Relaxed structures: Ba4Bi2O

One point defect at a time was put into Ba4Bi2O: O vacancy; Bi vacancy (11-fold site); H interstitial. The perfect cell has 28 atoms. Its lattice was held, and the atoms relaxed.

A neutral O vacancy in Ba4Bi2O (P21/m), 28-atom cell, spin-polarized, relaxed in r2SCAN:
27
Lattice="3.6645 0 -9.8058 -7.4282 -7.7403 0.0506 -7.4282 7.7403 0.0506" pbc="T T T"
Bi -6.235 1.935 -9.323
Bi 1.437 1.935 -9.342
Ba -4.877 -1.994 -9.214
Ba -4.877 5.864 -9.214
O -2.426 1.935 -7.774
Ba -8.397 -3.911 -7.155
Ba -0.969 0.041 -7.205
Ba -8.327 -0.033 -7.103
Ba -8.327 3.903 -7.103
Ba -4.46 1.935 -6.331
Ba -4.545 -5.805 -6.137
Bi -3.732 -1.967 -5.649
Bi -3.732 5.837 -5.649
Bi -7.454 1.935 -4.084
Bi -7.407 -5.805 -4.045
Ba -6.769 -1.923 -3.438
Ba -6.769 5.793 -3.438
Ba -2.787 -3.801 -2.566
Ba -2.812 -0.046 -2.569
Ba -2.812 3.916 -2.569
Ba -10.215 -0.07 -2.516
O -8.809 -1.961 -1.957
O -1.381 -1.909 -2.008
Ba -6.274 -5.805 -0.668
Ba -6.39 1.935 -0.466
Bi -5.069 -1.941 -0.372
Bi -12.497 -1.929 -0.322

A neutral O vacancy in Ba4Bi2O (P21/m), 28-atom cell, spin-polarized, relaxed in PBEsol:
27
Lattice="3.633 0 -9.7106 -7.2618 -7.6052 0.0884 -7.2618 7.6052 0.0884" pbc="T T T"
Bi 1.427 1.901 -9.251
Bi -6.061 1.901 -9.179
Ba -4.727 -1.946 -9.091
Ba -4.727 5.749 -9.091
O -2.297 1.901 -7.657
Ba -0.868 0.026 -7.09
Ba -8.129 -3.829 -7.001
Ba -8.074 -0.039 -6.962
Ba -8.074 3.841 -6.962
Ba -4.309 1.901 -6.224
Ba -4.381 -5.704 -6.057
Bi -3.647 -1.936 -5.585
Bi -3.647 5.738 -5.585
Bi -7.253 1.901 -3.993
Bi -7.183 -5.704 -3.943
Ba -6.61 -1.885 -3.356
Ba -6.61 5.688 -3.356
Ba -2.759 -3.755 -2.541
Ba -10.02 -0.048 -2.453
Ba -2.773 -0.03 -2.548
Ba -2.773 3.833 -2.548
O -1.356 -1.882 -1.99
O -8.618 -1.921 -1.901
Ba -6.13 -5.704 -0.606
Ba -6.222 1.901 -0.423
Bi -4.935 -1.907 -0.328
Bi -12.196 -1.895 -0.24

A neutral O vacancy in Ba4Bi2O (P21/m), 28-atom cell, spin-polarized, relaxed in r2SCAN+D3(BJ):
27
Lattice="3.6702 0 -9.8019 -7.3188 -7.662 0.0958 -7.3188 7.662 0.0958" pbc="T T T"
Bi -6.074 1.915 -9.255
Bi 1.465 1.915 -9.331
Ba -4.765 -1.96 -9.171
Ba -4.765 5.791 -9.171
O -2.3 1.915 -7.719
Ba -0.867 0.023 -7.157
Ba -8.185 -3.854 -7.062
Ba -8.129 -0.033 -7.02
Ba -8.129 3.864 -7.02
Ba -4.323 1.915 -6.268
Ba -4.404 -5.746 -6.1
Bi -3.683 -1.947 -5.634
Bi -3.683 5.777 -5.634
Bi -7.244 -5.746 -3.976
Bi -7.291 1.915 -4.012
Ba -6.665 -1.904 -3.386
Ba -6.665 5.735 -3.386
Ba -2.773 -3.784 -2.561
Ba -2.794 -0.027 -2.563
Ba -2.794 3.858 -2.563
Ba -10.092 -0.047 -2.465
O -1.376 -1.895 -2.014
O -8.695 -1.936 -1.918
Ba -6.168 -5.746 -0.604
Ba -6.261 1.915 -0.418
Bi -4.992 -1.923 -0.332
Bi -12.311 -1.908 -0.236

A neutral Bi vacancy (11-fold site) in Ba4Bi2O (P21/m), 28-atom cell, spin-polarized, relaxed in r2SCAN:
27
Lattice="3.6645 0 -9.8058 -7.4282 -7.7403 0.0506 -7.4282 7.7403 0.0506" pbc="T T T"
Bi 1.258 1.935 -9.405
Ba -4.866 -2.164 -9.261
Ba -4.866 6.034 -9.261
O -2.47 1.935 -7.832
O -9.754 1.935 -7.669
Ba -1.038 0.038 -7.193
Ba -1.038 3.832 -7.193
Ba -8.426 0.029 -7.012
Ba -8.426 3.841 -7.012
Ba -4.445 1.935 -6.327
Ba -4.489 -5.805 -6.238
Bi -3.817 -1.996 -5.686
Bi -3.817 5.866 -5.686
Bi -7.707 -5.805 -4.15
Bi -7.263 1.935 -3.986
Ba -6.689 -2.218 -3.35
Ba -6.689 6.088 -3.35
Ba -2.918 -0.038 -2.64
Ba -2.918 3.908 -2.64
Ba -10.055 -0.046 -2.519
Ba -10.055 3.916 -2.519
O -8.767 -2.066 -1.977
O -1.339 -1.804 -2.027
Ba -6.325 -5.805 -0.49
Ba -6.217 1.935 -0.502
Bi -4.984 -2.088 -0.313
Bi -12.412 -1.782 -0.263

A neutral Bi vacancy (11-fold site) in Ba4Bi2O (P21/m), 28-atom cell, spin-polarized, relaxed in PBEsol:
27
Lattice="3.633 0 -9.7106 -7.2618 -7.6052 0.0884 -7.2618 7.6052 0.0884" pbc="T T T"
Bi 1.269 1.901 -9.309
Ba -4.72 -2.057 -9.128
Ba -4.72 5.859 -9.128
O -2.353 1.901 -7.668
O -9.462 1.901 -7.549
Ba -0.908 0.03 -7.051
Ba -8.17 -3.832 -6.963
Ba -8.163 -0.006 -6.893
Ba -8.163 3.808 -6.893
Ba -4.312 -5.704 -6.205
Ba -4.345 1.901 -6.243
Bi -3.7 -1.933 -5.6
Bi -3.7 5.736 -5.6
Bi -7.225 -5.704 -3.962
Bi -7.161 1.901 -3.898
Ba -6.558 -2.012 -3.305
Ba -6.558 5.815 -3.305
Ba -2.689 -3.749 -2.565
Ba -2.806 -0.002 -2.61
Ba -2.806 3.805 -2.61
Ba -9.951 -0.054 -2.477
O -1.352 -1.846 -2.008
O -8.613 -1.957 -1.92
Ba -6.222 -5.704 -0.42
Ba -6.083 1.901 -0.433
Bi -4.884 -1.983 -0.296
Bi -12.145 -1.82 -0.207

A neutral Bi vacancy (11-fold site) in Ba4Bi2O (P21/m), 28-atom cell, spin-polarized, relaxed in r2SCAN+D3(BJ):
27
Lattice="3.6702 0 -9.8019 -7.3188 -7.662 0.0958 -7.3188 7.662 0.0958" pbc="T T T"
Bi 1.299 1.915 -9.385
Ba -4.755 -2.137 -9.211
Ba -4.755 5.968 -9.211
O -2.366 1.915 -7.78
O -9.524 1.915 -7.579
Ba -0.94 0.024 -7.144
Ba -8.259 -3.855 -7.048
Ba -8.204 0.011 -6.935
Ba -8.204 3.82 -6.935
Ba -4.329 1.915 -6.278
Ba -4.352 -5.746 -6.199
Bi -3.758 -1.976 -5.663
Bi -3.758 5.807 -5.663
Bi -7.535 -5.746 -4.07
Bi -7.118 1.915 -3.916
Ba -6.592 -2.188 -3.309
Ba -6.592 6.019 -3.309
Ba -2.899 -0.013 -2.628
Ba -2.899 3.844 -2.628
Ba -9.923 -0.031 -2.467
Ba -9.923 3.862 -2.467
O -1.337 -1.787 -2.028
O -8.656 -2.044 -1.932
Ba -6.208 -5.746 -0.45
Ba -6.127 1.915 -0.446
Bi -4.912 -2.059 -0.28
Bi -12.231 -1.772 -0.184

A neutral H interstitial in Ba4Bi2O (P21/m), 28-atom cell, spin-polarized, relaxed in r2SCAN:
29
Lattice="3.6645 0 -9.8058 -7.4282 -7.7403 0.0506 -7.4282 7.7403 0.0506" pbc="T T T"
Bi -6.119 1.996 -9.371
Bi 1.314 1.996 -9.379
Ba -4.926 -1.78 -9.294
Ba -4.926 5.773 -9.295
O -9.801 1.996 -7.788
O -2.381 1.996 -7.747
Ba -0.996 -3.835 -7.26
Ba -8.423 0.087 -7.209
Ba -0.957 0.126 -7.187
Ba -8.385 -3.874 -7.136
Ba -4.352 -5.744 -6.289
Ba -4.429 1.996 -6.149
Bi -3.822 -1.845 -5.714
Bi -3.822 5.837 -5.714
Bi -7.878 1.996 -4.195
Bi -7.297 -5.744 -4.052
Ba -6.818 -1.714 -3.426
H -4.328 1.996 -3.412
Ba -6.818 5.707 -3.426
Ba -2.966 -3.749 -2.607
Ba -10.394 0.001 -2.556
Ba -2.743 0.068 -2.595
Ba -10.171 -3.816 -2.544
O -1.387 -1.994 -2.043
O -8.816 -1.754 -1.992
Ba -6.337 -5.744 -0.51
Ba -6.217 1.996 -0.543
Bi -5.096 -1.806 -0.383
Bi -12.524 -1.942 -0.332

A neutral H interstitial in Ba4Bi2O (P21/m), 28-atom cell, spin-polarized, relaxed in PBEsol:
29
Lattice="3.633 0 -9.7106 -7.2618 -7.6052 0.0884 -7.2618 7.6052 0.0884" pbc="T T T"
Bi 1.325 1.962 -9.29
Ba -4.767 -1.733 -9.161
Bi -5.941 1.959 -9.23
Ba -4.767 5.655 -9.16
O -9.524 1.964 -7.644
O -2.283 1.961 -7.649
Ba -8.156 0.071 -7.071
Ba -0.866 0.112 -7.098
Ba -8.149 3.852 -7.069
Ba -8.13 -3.794 -7.01
Ba -4.196 -5.64 -6.187
Ba -4.28 1.96 -6.057
Bi -3.71 -1.807 -5.635
Bi -3.718 5.728 -5.636
Bi -7.691 1.96 -4.109
Bi -7.105 -5.643 -3.966
Ba -6.653 -1.648 -3.365
Ba -6.654 5.572 -3.365
H -4.389 1.96 -3.199
Ba -2.925 -3.709 -2.575
Ba -2.666 0.072 -2.566
Ba -9.929 -3.755 -2.479
Ba -10.189 0.024 -2.488
O -1.353 -1.978 -2.015
O -8.615 -1.706 -1.928
Ba -6.05 1.96 -0.554
Ba -6.169 -5.64 -0.471
Bi -4.955 -1.773 -0.353
Bi -12.217 -1.909 -0.265

A neutral H interstitial in Ba4Bi2O (P21/m), 28-atom cell, spin-polarized, relaxed in r2SCAN+D3(BJ):
29
Lattice="3.6702 0 -9.8019 -7.3188 -7.662 0.0958 -7.3188 7.662 0.0958" pbc="T T T"
Bi 1.357 1.976 -9.364
Bi -5.97 1.976 -9.311
Ba -4.81 -1.753 -9.247
Ba -4.81 5.705 -9.247
O -9.576 1.976 -7.689
O -2.276 1.976 -7.696
Ba -0.895 -3.773 -7.218
Ba -8.215 0.063 -7.123
Ba -0.86 0.109 -7.14
Ba -8.179 -3.819 -7.045
Ba -4.221 -5.685 -6.239
Ba -4.315 1.976 -6.109
Bi -3.765 -1.822 -5.691
Bi -3.766 5.773 -5.692
Bi -7.736 1.976 -4.13
Bi -7.12 -5.686 -3.976
Ba -6.711 -1.669 -3.383
H -4.307 1.976 -3.372
Ba -6.711 5.621 -3.384
Ba -2.963 -3.734 -2.6
Ba -2.69 0.076 -2.583
Ba -10.009 -3.786 -2.488
Ba -10.282 0.024 -2.504
O -1.377 -1.995 -2.045
O -8.696 -1.716 -1.949
Ba -6.212 -5.685 -0.458
Ba -6.109 1.976 -0.502
Bi -12.332 -1.929 -0.252
Bi -5.013 -1.781 -0.348
